Trigonal TiSn3S6Te2 from first principles

The starting structure is that of SnS2 (P6_3mc), with 1/4 of the S replaced by Te and 1/4 of the Sn replaced by Ti in one ordered arrangement.

We optimised the atoms and lattice with plane-wave r2SCAN+D3(BJ) in VASP, keeping the symmetry. We then ran the hybrid HSE06+D3(BJ) (VASP) on the result. For comparison we relaxed it with rev-vdW-DF2 (VASP).

Computing times, on virtual CPUs of a shared AMD EPYC server
Method | k-points | One run
r2SCAN+D3(BJ) (VASP) | 10×10×2 | not given
r2SCAN+D3(BJ) (GPAW) | 10×10×2 | 23 min on 8 CPUs
rev-vdW-DF2 (VASP) | 10×10×2 | not given
r2SCAN-L (VASP) | 10×10×2 | not given
rSCAN (VASP) | 10×10×2 | not given
HSE06+D3(BJ) (VASP) | 10×10×2 | not given
One run is the wall time to compute the 12-atom cell from scratch, at fixed geometry with those k-points, plus any analysis of its bands, orbitals and charges, which differs between methods. HSE06+D3(BJ) (VASP) takes its exact exchange from every second k-point along each axis.

The formation energy's elemental references include the S8 molecule. HSE06+D3(BJ) tends to make a metal's bands too wide and its moments too large, so a GGA is often nearer to measurement. The density of states is a broadened average over interpolated bands, and can be 20% or more from the value at the Fermi level itself.

The crystal is trigonal (P3m1). Its primitive cell in POSCAR format:
TiSn3S6Te2
1.0
3.694 0 0
-1.847 3.1991 0
0 0 24.5523
S Ti Sn Te
6 1 3 2
Direct
0.6667 0.3333 0.3812
0.3333 0.6667 0.1279
0.6667 0.3333 0.8607
0.3333 0.6667 0.6205
0 0 0.5024
0 0 0.7423
0.3333 0.6667 0.3345
0.6667 0.3333 0.0684
0.3333 0.6667 0.8011
0.6667 0.3333 0.5615
0 0 0.9896
0 0 0.2598

Formation energy (eV/atom): r2SCAN+D3(BJ) gives −0.645, rev-vdW-DF2 gives −0.578
Volume per atom (Å³): r2SCAN+D3(BJ) gives 24.18, rev-vdW-DF2 gives 24.15
Density of states within 0.4 eV of E_F (states/eV per atom): r2SCAN+D3(BJ) gives 0.26, HSE06+D3(BJ) gives 0.15, rev-vdW-DF2 gives 0.33

It has no band gap in r2SCAN+D3(BJ). It has none in HSE06+D3(BJ) either.